Relaxed structures: ZnInSn

Films of ZnInSn with (110) faces were cut to different thicknesses. Each has the bulk's composition, and bare surfaces. The in-plane lattice was held at the bulk's, and all atoms relaxed.

ZnInSn (F-43m), relaxed in PBEsol:
{"group": "F-43m", "cell": {"a": 6.573}, "sites": [["In", "4c", 0.25, 0.25, 0.25], ["Sn", "4d", 0.25, 0.25, 0.75], ["Zn", "4a", 0, 0, 0]]}

ZnInSn (F-43m), relaxed in r2SCAN+rVV10:
{"group": "F-43m", "cell": {"a": 6.575}, "sites": [["In", "4c", 0.25, 0.25, 0.25], ["Sn", "4d", 0.25, 0.25, 0.75], ["Zn", "4a", 0, 0, 0]]}

The (110) surface of ZnInSn (F-43m), 4.6 Å film, relaxed in r2SCAN:
6
Lattice="6.614 0 0 0 4.6768 0 0 0 15.3241" pbc="T T F"
In 5.019 0 6.347
Sn 1.665 0 6.512
Zn 3.237 2.338 6.604
Zn 6.544 0 8.72
Sn 4.972 2.338 8.812
In 1.712 2.338 8.977

The (110) surface of ZnInSn (F-43m), 4.6 Å film, relaxed in PBEsol:
6
Lattice="6.5734 0 0 0 4.6481 0 0 0 15.3241" pbc="T T F"
In 4.984 0 6.383
Sn 1.648 0 6.516
Zn 3.228 2.324 6.577
Zn 6.514 0 8.747
Sn 4.935 2.324 8.808
In 1.697 2.324 8.942

The (110) surface of ZnInSn (F-43m), 4.6 Å film, relaxed in r2SCAN+rVV10:
6
Lattice="6.5748 0 0 0 4.6491 0 0 0 15.3241" pbc="T T F"
In 4.994 0 6.357
Sn 1.647 0 6.511
Zn 3.221 2.325 6.591
Zn 6.509 0 8.733
Sn 4.935 2.325 8.813
In 1.706 2.325 8.967

The (110) surface of ZnInSn (F-43m), 9.3 Å film, relaxed in r2SCAN:
12
Lattice="6.614 0 0 0 4.6768 0 0 0 19.9722" pbc="T T F"
In 5.017 0 6.377
Sn 1.632 0 6.491
Zn 3.266 2.338 6.587
In 1.604 2.338 8.808
Sn 5.015 2.338 8.787
Zn 0 0 8.907
Zn 3.307 2.338 11.065
Sn 1.708 0 11.185
In 4.911 0 11.164
Zn 6.573 0 13.385
Sn 4.939 2.338 13.481
In 1.71 2.338 13.595

The (110) surface of ZnInSn (F-43m), 9.3 Å film, relaxed in PBEsol:
12
Lattice="6.5734 0 0 0 4.6481 0 0 0 19.9722" pbc="T T F"
In 4.972 0 6.435
Sn 1.609 0 6.513
Zn 3.243 2.324 6.562
In 1.617 2.324 8.812
Sn 4.98 2.324 8.784
Zn 0.013 0 8.908
Zn 3.299 2.324 11.064
Sn 1.694 0 11.188
In 4.903 0 11.16
Zn 6.53 0 13.41
In 1.685 2.324 13.537
Sn 4.896 2.324 13.46

The (110) surface of ZnInSn (F-43m), 9.3 Å film, relaxed in r2SCAN+rVV10:
12
Lattice="6.5748 0 0 0 4.6491 0 0 0 19.9722" pbc="T T F"
In 4.987 0 6.391
Sn 1.619 0 6.498
Zn 3.254 2.325 6.587
In 1.601 2.325 8.809
Sn 4.98 2.325 8.8
Zn 6.571 0 8.906
Zn 3.283 2.325 11.066
Sn 1.692 0 11.173
In 4.889 0 11.163
Zn 6.541 0 13.385
Sn 4.906 2.325 13.474
In 1.7 2.325 13.581

The (110) surface of ZnInSn (F-43m), 13.9 Å film, relaxed in r2SCAN:
18
Lattice="6.614 0 0 0 4.6768 0 0 0 24.6203" pbc="T T F"
In 5.04 0 6.327
Sn 1.647 0 6.466
Zn 3.292 2.338 6.536
In 1.64 2.338 8.785
Sn 4.974 2.338 8.793
Zn 0.003 0 8.855
In 4.93 0 11.141
Zn 3.278 2.338 11.108
Sn 1.652 0 11.173
Sn 4.959 2.338 13.448
Zn 6.585 0 13.512
In 1.623 2.338 13.479
Sn 1.666 0 15.827
In 4.947 0 15.835
Zn 3.31 2.338 15.765
Zn 6.599 0 18.084
Sn 4.954 2.338 18.154
In 1.733 2.338 18.294

The (110) surface of ZnInSn (F-43m), 13.9 Å film, relaxed in PBEsol:
18
Lattice="6.5734 0 0 0 4.6481 0 0 0 24.6203" pbc="T T F"
In 4.999 0 6.395
Sn 1.629 0 6.52
Zn 3.272 2.324 6.545
In 1.635 2.324 8.816
Sn 4.938 2.324 8.81
Zn 0 0 8.879
Zn 3.268 2.324 11.117
Sn 1.645 0 11.182
In 4.907 0 11.157
Sn 4.931 2.324 13.438
Zn 6.555 0 13.503
In 1.621 2.324 13.463
Zn 3.287 2.324 15.741
Sn 1.651 0 15.811
In 4.922 0 15.804
Zn 6.558 0 18.075
Sn 4.916 2.324 18.1
In 1.713 2.324 18.226

The (110) surface of ZnInSn (F-43m), 13.9 Å film, relaxed in r2SCAN+rVV10:
18
Lattice="6.5748 0 0 0 4.6491 0 0 0 24.6203" pbc="T T F"
In 5.014 0 6.358
Sn 1.634 0 6.489
Zn 3.28 2.325 6.551
In 1.634 2.325 8.798
Sn 4.94 2.325 8.815
Zn 0.002 0 8.875
In 4.9 0 11.148
Zn 3.256 2.325 11.117
Sn 1.64 0 11.176
Sn 4.927 2.325 13.444
Zn 6.543 0 13.503
In 1.613 2.325 13.472
Zn 3.289 2.325 15.745
Sn 1.653 0 15.806
In 4.921 0 15.822
Zn 6.567 0 18.069
Sn 4.922 2.325 18.131
In 1.726 2.325 18.262

The (110) surface of ZnInSn (F-43m), 18.6 Å film, relaxed in r2SCAN:
24
Lattice="6.614 0 0 0 4.6768 0 0 0 29.2684" pbc="T T F"
In 5.066 0 6.312
Sn 1.651 0 6.464
Zn 3.333 2.338 6.518
In 1.666 2.338 8.762
Sn 5 2.338 8.794
Zn 0.026 0 8.874
In 4.924 0 11.142
Zn 3.285 2.338 11.103
Sn 1.657 0 11.194
Zn 6.557 0 13.482
In 1.609 2.338 13.462
Sn 4.909 2.338 13.47
Sn 1.602 0 15.798
In 4.916 0 15.807
Zn 3.25 2.338 15.786
In 1.617 2.338 18.126
Sn 4.964 2.338 18.074
Zn 6.592 0 18.166
Zn 3.333 2.338 20.394
Sn 1.693 0 20.475
In 4.973 0 20.506
Zn 0.026 0 22.75
Sn 4.958 2.338 22.804
In 1.759 2.338 22.957

The (110) surface of ZnInSn (F-43m), 18.6 Å film, relaxed in PBEsol:
24
Lattice="6.5734 0 0 0 4.6481 0 0 0 29.2684" pbc="T T F"
In 5.024 0 6.388
Sn 1.633 0 6.523
Zn 3.302 2.324 6.539
In 1.655 2.324 8.806
Sn 4.958 2.324 8.815
Zn 0.019 0 8.907
Zn 3.275 2.324 11.124
Sn 1.65 0 11.215
In 4.903 0 11.174
Zn 6.527 0 13.494
In 1.606 2.324 13.468
Sn 4.888 2.324 13.476
Sn 1.602 0 15.792
In 4.893 0 15.801
Zn 3.241 2.324 15.774
Zn 6.562 0 18.145
In 1.616 2.324 18.095
Sn 4.937 2.324 18.053
Zn 3.305 2.324 20.361
Sn 1.672 0 20.454
In 4.942 0 20.462
Zn 0.015 0 22.73
Sn 4.92 2.324 22.745
In 1.737 2.324 22.881

The (110) surface of ZnInSn (F-43m), 18.6 Å film, relaxed in r2SCAN+rVV10:
24
Lattice="6.5748 0 0 0 4.6491 0 0 0 29.2684" pbc="T T F"
In 5.043 0 6.355
Sn 1.642 0 6.501
Zn 3.325 2.325 6.545
In 1.663 2.325 8.788
Sn 4.966 2.325 8.829
Zn 0.027 0 8.904
Zn 3.262 2.325 11.126
Sn 1.645 0 11.212
In 4.895 0 11.16
Zn 6.513 0 13.489
In 1.593 2.325 13.466
Sn 4.876 2.325 13.48
Sn 1.589 0 15.788
In 4.881 0 15.803
Zn 3.225 2.325 15.78
Zn 6.55 0 18.142
In 1.608 2.325 18.108
Sn 4.932 2.325 18.056
Sn 1.678 0 20.439
Zn 3.314 2.325 20.365
In 4.95 0 20.48
Zn 0.037 0 22.723
Sn 4.93 2.325 22.768
In 1.755 2.325 22.914
